Relaxed structures: CO2

In CO2 at 2 GPa, every O atom was replaced by S, Se or Te. Each began in the structure of CO2, and the atoms and the lattice relaxed at 2 GPa within its symmetry.

CO2 (Pbcn), at 2 GPa, relaxed in vdW-DF3-opt1 (Quantum ESPRESSO):
{"group": "Pbcn", "cell": {"a": 4.51, "b": 5.862, "c": 5.452}, "sites": [["C", "4c", 0, 0.3587, 0.75], ["O", "8d", 0.2178, 0.36, 0.8656]]}

CO2 (Pbcn), at 2 GPa, relaxed in r2SCAN+D3(BJ)-ATM+SOC (our DFT code):
{"group": "Pbcn", "cell": {"a": 4.558, "b": 5.938, "c": 5.501}, "sites": [["C", "4c", 0, 0.3576, 0.75], ["O", "8d", 0.2137, 0.3586, 0.8642]]}

CS2 (Pbcn), at 2 GPa, relaxed in vdW-DF3-opt1 (Quantum ESPRESSO):
{"group": "Pbcn", "cell": {"a": 5.46, "b": 7.038, "c": 6.523}, "sites": [["C", "4c", 0, 0.3684, 0.75], ["S", "8d", 0.242, 0.3649, 0.877]]}

CS2 (Pbcn), at 2 GPa, relaxed in r2SCAN+D3(BJ)-ATM+SOC (our DFT code):
{"group": "Pbcn", "cell": {"a": 5.567, "b": 7.2, "c": 6.633}, "sites": [["C", "4c", 0, 0.3669, 0.75], ["S", "8d", 0.2363, 0.3645, 0.8731]]}

CSe2 (Pbcn), at 2 GPa, relaxed in HSE06+D3 (VASP):
{"group": "Pbcn", "cell": {"a": 5.83, "b": 7.565, "c": 7.061}, "sites": [["C", "4c", 0, 0.3646, 0.75], ["Se", "8d", 0.2437, 0.3606, 0.878]]}

CSe2 (Pbcn), at 2 GPa, relaxed in rVV10 (our DFT code):
{"group": "Pbcn", "cell": {"a": 5.748, "b": 7.446, "c": 6.923}, "sites": [["C", "4c", 0, 0.3684, 0.75], ["Se", "8d", 0.2495, 0.3619, 0.8849]]}

CSe2 (Pbcn), at 2 GPa, relaxed in r2SCAN+D3(BJ) (our DFT code):
{"group": "Pbcn", "cell": {"a": 5.776, "b": 7.48, "c": 6.897}, "sites": [["C", "4c", 0, 0.3678, 0.75], ["Se", "8d", 0.2455, 0.3628, 0.8828]]}

CSe2 (Pbcn), at 2 GPa, relaxed in vdW-DF3-opt1 (Quantum ESPRESSO):
{"group": "Pbcn", "cell": {"a": 5.668, "b": 7.346, "c": 6.796}, "sites": [["C", "4c", 0, 0.3697, 0.75], ["Se", "8d", 0.2493, 0.1372, 0.3863]]}

CSe2 (Pbcn), at 2 GPa, relaxed in r2SCAN+D3(BJ)-ATM+SOC (our DFT code):
{"group": "Pbcn", "cell": {"a": 5.791, "b": 7.497, "c": 6.912}, "sites": [["C", "4c", 0, 0.3676, 0.75], ["Se", "8d", 0.245, 0.3626, 0.8824]]}

CSe2 (Pbcn), at 2 GPa, relaxed in LDA (SIESTA):
{"group": "Pbcn", "cell": {"a": 5.591, "b": 7.241, "c": 6.688}, "sites": [["C", "4c", 0, 0.3719, 0.75], ["Se", "8d", 0.2437, 0.1379, 0.3917]]}

CTe2 (Pbcn), at 2 GPa, relaxed in HSE06+D3 (VASP):
{"group": "Pbcn", "cell": {"a": 6.114, "b": 7.878, "c": 7.326}, "sites": [["C", "4c", 0, 0.3698, 0.75], ["Te", "8d", 0.2435, 0.1418, 0.3949]]}

CTe2 (Pbcn), at 2 GPa, relaxed in rVV10 (our DFT code):
{"group": "Pbcn", "cell": {"a": 6.113, "b": 7.8, "c": 7.327}, "sites": [["C", "4c", 0, 0.3759, 0.75], ["Te", "8d", 0.2396, 0.1396, 0.3985]]}

CTe2 (Pbcn), at 2 GPa, relaxed in r2SCAN+D3(BJ) (our DFT code):
{"group": "Pbcn", "cell": {"a": 6.11, "b": 7.832, "c": 7.29}, "sites": [["C", "4c", 0, 0.3741, 0.75], ["Te", "8d", 0.242, 0.1385, 0.396]]}

CTe2 (Pbcn), at 2 GPa, relaxed in vdW-DF3-opt1 (Quantum ESPRESSO):
{"group": "Pbcn", "cell": {"a": 5.995, "b": 7.578, "c": 7.186}, "sites": [["C", "4c", 0, 0.3787, 0.75], ["Te", "8d", 0.2367, 0.1402, 0.4016]]}
